Crystal record: Na2Li4Ac2BiSb3 (Cm)

This crystal was built from RbLi2AcBi2 (P-3m1) by replacing 75% of the Bi by Sb in an ordered pattern, then replacing Rb by Na.

Our DFT code relaxed the cell in HSE06, with our DFT code's soft PAW datasets, plane waves to 590 eV, Gaussian smearing of 0.02 eV. A copy was also relaxed with r2SCAN (our DFT code) and the machine-learned potential PET-MAD-S 1.6.

Computing times, on virtual CPUs of a shared Intel Xeon server
Method | k-points | One run
HSE06 (our DFT code) | 5×5×5 | 3.2 min on 12 CPUs
r2SCAN (our DFT code) | 5×5×5 | 2.2 min on 8 CPUs
PET-MAD-S 1.6 | n/a | 1.9 s on 1 CPU
One run is the wall time to compute the 12-atom cell from scratch, at fixed geometry with those k-points, plus any analysis of its bands, orbitals and charges, which differs between methods.

An atom moved by 0.9 Å as the cell relaxed, so its bonds may not be those that it was built with. Spin-orbit coupling is left out of the properties listed below, though the crystal holds Ac, Bi and Sb.

The crystal is monoclinic (Cm). Its primitive cell in extended XYZ format, in Å:
12
Lattice="-2.4026 4.1614 0 -7.2012 -4.1576 0.0011 4.8011 -0.0023 7.8332" pbc="T T T"
Li -7.178 -1.37 1.155
Li -2.426 -1.401 1.147
Li 2.403 1.388 6.65
Li -2.405 1.386 6.669
Na -4.794 0.006 7.832
Na -0.009 -0.005 7.828
Sb -0.001 2.773 5.948
Sb -2.399 -1.385 5.941
Sb -4.802 -2.772 1.905
Bi -2.402 1.387 1.898
Ac 0.012 0.007 3.937
Ac -4.815 -0.006 3.929

Band gap (eV): HSE06 gives 0.78, r2SCAN gives 0.72
Formation energy (eV/atom): HSE06 gives −0.946, r2SCAN gives −0.971, PET-MAD-S 1.6 gives −0.939
Volume per atom (Å³): HSE06 gives 26.08, r2SCAN gives 26.35, PET-MAD-S 1.6 gives 26.23
Bulk modulus (GPa): PET-MAD-S 1.6 gives 34

In HSE06 the gap is direct. SOGGA typically makes a semiconductor's gap 1.2 eV too narrow. SOGGA in the program VASP disagrees on the band gap, giving 0.23 eV.

At 0 K, PET-MAD-S 1.6 finds no imaginary vibration at the zone centre.